Crystal record: HgNi2P2O8 (Fddd)

The starting structure is that of Pd2HgP2O8 (Fddd), with Pd replaced by Ni.

VASP relaxed the atoms and the lattice in PBE+U, with PBE PAW potentials (O, P, Ni_pv, Hg), a 520 eV cutoff, Gaussian smearing of 0.05 eV, U = 6.2 eV on Ni d and 4×4×4 k-points along the computed cell's own vectors. r2SCAN was run once at that geometry, with no U, from the same starting spins. The spins are collinear and spin–orbit coupling is left out, so no moment has an orbital part. An atom's moment is the part within a sphere round it, so the atoms' moments needn't add up to the cell's. In a test, such moments on V to Ni lay typically 0.2 to 0.4 μB from measured ordered moments. In a test, a search of spin orders like the one below ended with antiparallel spins for three in four known antiferromagnets, and with parallel ones for seven in eight ferromagnets.

Computing times, on virtual CPUs of a shared Intel Xeon server
Method | k-points | Work | Runs | Total CPU time
PBE+U (VASP) | 4×4×4 | 1 cell of 26 atoms, relaxed | 7 | 11 h
r2SCAN (VASP) | 4×4×4 | 1 cell of 26 atoms, fixed geometry | 1 | 5.1 h
A total includes any relaxation, mostly from another method's geometry, and further runs for band edges, spin states, other properties or references, whose cells and meshes can differ.

The PBE+U formation energy is against the pure elements, each relaxed by the same method but with no U on Ni. It includes the fitted corrections of Wang et al. (2021) that the Materials Project uses: −0.687 eV for each O and −2.541 eV for each Ni. In a test on known compounds, such values lay typically 0.05 eV per atom from measured enthalpies, and over 0.18 in one case of ten. It doesn't show whether the crystal is stable against other compounds.

Net spin moment of the 26-atom cell: PBE+U gives 0.00 μB, r2SCAN gives 0.00 μB
Formation energy: PBE+U gives −1.907 eV/atom
Volume: PBE+U gives 12.37 Å³ per atom

In PBE+U the state given has antiparallel spins that cancel, and a gap at the computed k-points. Its spins started with sizes of 3 μB on Ni. The crystal was first relaxed from a start with parallel spins, and two other patterns of signs were then tried at that geometry. The lower lay 2 meV per atom of Ni below the first state, so it was relaxed in its turn and is the one given. The first had parallel spins, with a net moment of 8.00 μB for this cell. So small a difference leaves the true order open. The relaxation kept the symmetry of the atoms and their starting spins. Any distortions of under 0.02 Å were then averaged out.

The crystal is orthorhombic (Fddd). Its 26-atom cell in POSCAR format:
HgNi2P2O8
1.0
0 6.0062 7.8171
3.4245 0 7.8171
3.4245 6.0062 0
O P Ni Hg
16 4 4 2
Direct
0.7165 0.0761 0.7898
0.4176 0.7898 0.0761
0.7898 0.4176 0.7165
0.0761 0.7165 0.4176
0.5335 0.1739 0.4602
0.8324 0.4602 0.1739
0.4602 0.8324 0.5335
0.1739 0.5335 0.8324
0.1202 0.9057 0.5927
0.3814 0.5927 0.9057
0.5927 0.3814 0.1202
0.9057 0.1202 0.3814
0.1298 0.3443 0.6573
0.8686 0.6573 0.3443
0.6573 0.8686 0.1298
0.3443 0.1298 0.8686
0.9543 0.9543 0.5457
0.5457 0.5457 0.9543
0.2957 0.2957 0.7043
0.7043 0.7043 0.2957
0.125 0.625 0.125
0.125 0.125 0.625
0.125 0.125 0.125
0.625 0.125 0.125
0.75 0.75 0.75
0.5 0.5 0.5

Spin moments in μB, in the same order of atoms:
PBE+U: 0.02 −0.02 −0.02 0.02 0.02 −0.02 −0.02 0.02 −0.04 0.04 0.04 −0.04 −0.04 0.04 0.04 −0.04 0.00 0.00 0.00 0.00 1.80 −1.80 −1.80 1.80 0.00 0.00
r2SCAN: 0.03 −0.03 −0.03 0.03 0.03 −0.03 −0.03 0.03 −0.07 0.07 0.07 −0.07 −0.07 0.07 0.07 −0.07 0.00 0.00 0.00 0.00 1.70 −1.70 −1.70 1.70 0.00 0.00